Trigonal MnFeCo from first principles

MnFeCo was derived from MnFeNi (P3m1; itself made from Fe by substitution) by replacing Ni by Co.

Method
The geometry is from PBEsol (our DFT code, 420 eV cutoff) under symmetry constraints. Single-point runs followed with all-electron LDA (FLEUR). Values from the machine-learned potential MACE-MPA-0 follow a separate relaxation.

Computing times, on virtual CPUs of a shared Intel Xeon (Granite Rapids) server
Method | k-points | One run
PBEsol (our DFT code) | 19×19×7 | 2.5 min on 2 CPUs
LDA (FLEUR) | 19×19×7 | not given
MACE-MPA-0 | n/a | under 1 s on 1 CPU
One run is the wall time to compute the 3-atom cell from scratch, at fixed geometry with those k-points, plus any analysis of its bands, orbitals and charges, which differs between methods.

The density of states is a broadened average over interpolated bands, and can be 20% or more from the value at the Fermi level itself. The formation energy's elemental references include antiferromagnetic fcc Mn. The Fermi velocity is from interpolated bands, which at times puts it 10 to 20% too low. The spins were started parallel, and another order may lie lower.

Structure
data_MnFeCo
_symmetry_space_group_name_H-M 'P3m1'
_symmetry_Int_Tables_number 156
_cell_length_a 2.42
_cell_length_b 2.42
_cell_length_c 5.947
_cell_angle_alpha 90
_cell_angle_beta 90
_cell_angle_gamma 120
loop_
_atom_site_label
_atom_site_fract_x
_atom_site_fract_y
_atom_site_fract_z
Mn1 0 0 0.0029
Fe1 0.6667 0.3333 0.3289
Co1 0.3333 0.6667 0.6682

Properties
Formation energy (eV/atom): PBEsol gives 0.030, MACE-MPA-0 gives 0.054
Spin moment per atom (μB): PBEsol gives 0.06, LDA gives 0.00
Volume per atom (Å³): PBEsol gives 10.06, MACE-MPA-0 gives 10.72
Bulk modulus (GPa): MACE-MPA-0 gives 124
Density of states at E_F (states/eV per atom): PBEsol gives 1.37, LDA gives 1.43
Mean Fermi velocity (10⁵ m/s): PBEsol gives 2.9, LDA gives 2.9

It has no band gap in PBEsol, and the states at the Fermi level are mainly Co d, Fe d and Mn d. The force field MEAM disagrees on the bulk modulus, giving 175 GPa. r2SCAN in our DFT code has no result, as it didn't converge within the allowed steps.

Stability
At 0 K, MACE-MPA-0 finds no imaginary vibration in a supercell of 48 atoms. In PBEsol it is unstable against its elements.